Relaxed structures: CdS

The amount of I in CdS was varied, by putting it in place of one S atom in cells of 54, 32 and 16 atoms. In each cell the atoms and the lattice relaxed.

CdS (F-43m), relaxed in LAK (VASP):
{"group": "F-43m", "cell": {"a": 5.97}, "sites": [["Cd", "4a", 0, 0, 0], ["S", "4c", 0.25, 0.25, 0.25]]}

I substituting for S in CdS (F-43m), 3.7% I, relaxed in r2SCAN (our DFT code):
{"group": "F-43m", "cell": {"a": 17.757}, "sites": [["Cd", "4a", 0, 0, 0], ["Cd", "16e", 0.1532, 0.1532, 0.6532], ["Cd", "16e", 0.1666, 0.1666, 0.3334], ["Cd", "24f", 0, 0, 0.3339], ["Cd", "48h", 0.0019, 0.167, 0.167], ["I", "4d", 0.25, 0.25, 0.75], ["S", "16e", 0.0832, 0.0832, 0.0832], ["S", "16e", 0.0833, 0.0833, 0.4167], ["S", "24g", 0.0839, 0.25, 0.25], ["S", "48h", 0.0818, 0.0818, 0.7516]]}

I substituting for S in CdS (F-43m), 3.7% I, relaxed in PBEsol (our DFT code):
{"group": "F-43m", "cell": {"a": 17.591}, "sites": [["Cd", "4a", 0, 0, 0], ["Cd", "16e", 0.1536, 0.1536, 0.6536], ["Cd", "16e", 0.1665, 0.1665, 0.3335], ["Cd", "24f", 0, 0, 0.3339], ["Cd", "48h", 0.0019, 0.167, 0.167], ["I", "4d", 0.25, 0.25, 0.75], ["S", "16e", 0.0832, 0.0832, 0.0832], ["S", "16e", 0.0833, 0.0833, 0.4167], ["S", "24g", 0.084, 0.25, 0.25], ["S", "48h", 0.0817, 0.0817, 0.7517]]}

I substituting for S in CdS (F-43m), 3.7% I, relaxed in HSE06 (VASP):
{"group": "F-43m", "cell": {"a": 17.79}, "sites": [["Cd", "4a", 0, 0, 0], ["Cd", "16e", 0.1536, 0.1536, 0.6536], ["Cd", "16e", 0.1666, 0.1666, 0.3334], ["Cd", "24f", 0, 0, 0.3339], ["Cd", "48h", 0.0018, 0.167, 0.167], ["I", "4d", 0.25, 0.25, 0.75], ["S", "16e", 0.0832, 0.0832, 0.0832], ["S", "16e", 0.0833, 0.0833, 0.4167], ["S", "24g", 0.0838, 0.25, 0.25], ["S", "48h", 0.0818, 0.0818, 0.7515]]}

I substituting for S in CdS (F-43m), 6.25% I, relaxed in r2SCAN (our DFT code):
{"group": "I-43m", "cell": {"a": 11.894}, "sites": [["Cd", "8c", 0.1458, 0.1458, 0.8542], ["Cd", "24g", 0.123, 0.123, 0.3757], ["I", "2a", 0, 0, 0], ["S", "6b", 0, 0, 0.5], ["S", "24g", 0.0018, 0.253, 0.253]]}

I substituting for S in CdS (F-43m), 6.25% I, relaxed in PBEsol (our DFT code):
{"group": "I-43m", "cell": {"a": 11.782}, "sites": [["Cd", "8c", 0.145, 0.145, 0.855], ["Cd", "24g", 0.1231, 0.1231, 0.3757], ["I", "2a", 0, 0, 0], ["S", "6b", 0, 0, 0.5], ["S", "24g", 0.0019, 0.253, 0.253]]}

I substituting for S in CdS (F-43m), 6.25% I, relaxed in HSE06 (VASP):
{"group": "I-43m", "cell": {"a": 11.922}, "sites": [["Cd", "8c", 0.1454, 0.1454, 0.8546], ["Cd", "24g", 0.123, 0.123, 0.3756], ["I", "2a", 0, 0, 0], ["S", "6b", 0, 0, 0.5], ["S", "24g", 0.0015, 0.2529, 0.2529]]}

I substituting for S in CdS (F-43m), 12.5% I, relaxed in r2SCAN (our DFT code):
{"group": "F-43m", "cell": {"a": 12.023}, "sites": [["Cd", "16e", 0.1062, 0.1062, 0.6062], ["Cd", "16e", 0.1266, 0.1266, 0.1266], ["I", "4d", 0.25, 0.25, 0.75], ["S", "4c", 0.25, 0.25, 0.25], ["S", "24f", 0, 0, 0.2454]]}

I substituting for S in CdS (F-43m), 12.5% I, relaxed in PBEsol (our DFT code):
{"group": "F-43m", "cell": {"a": 11.907}, "sites": [["Cd", "16e", 0.107, 0.107, 0.607], ["Cd", "16e", 0.1268, 0.1268, 0.1268], ["I", "4d", 0.25, 0.25, 0.75], ["S", "4c", 0.25, 0.25, 0.25], ["S", "24f", 0, 0, 0.2455]]}

I substituting for S in CdS (F-43m), 12.5% I, relaxed in LAK (VASP):
{"group": "F-43m", "cell": {"a": 12.237}, "sites": [["Cd", "16e", 0.1082, 0.1082, 0.6082], ["Cd", "16e", 0.1264, 0.1264, 0.1264], ["I", "4d", 0.25, 0.25, 0.75], ["S", "4c", 0.25, 0.25, 0.25], ["S", "24f", 0, 0, 0.2466]]}

I substituting for S in CdS (F-43m), 12.5% I, relaxed in HSE06 (VASP):
{"group": "F-43m", "cell": {"a": 12.051}, "sites": [["Cd", "16e", 0.1064, 0.1064, 0.6064], ["Cd", "16e", 0.1265, 0.1265, 0.1265], ["I", "4d", 0.25, 0.25, 0.75], ["S", "4c", 0.25, 0.25, 0.25], ["S", "24f", 0, 0, 0.2457]]}
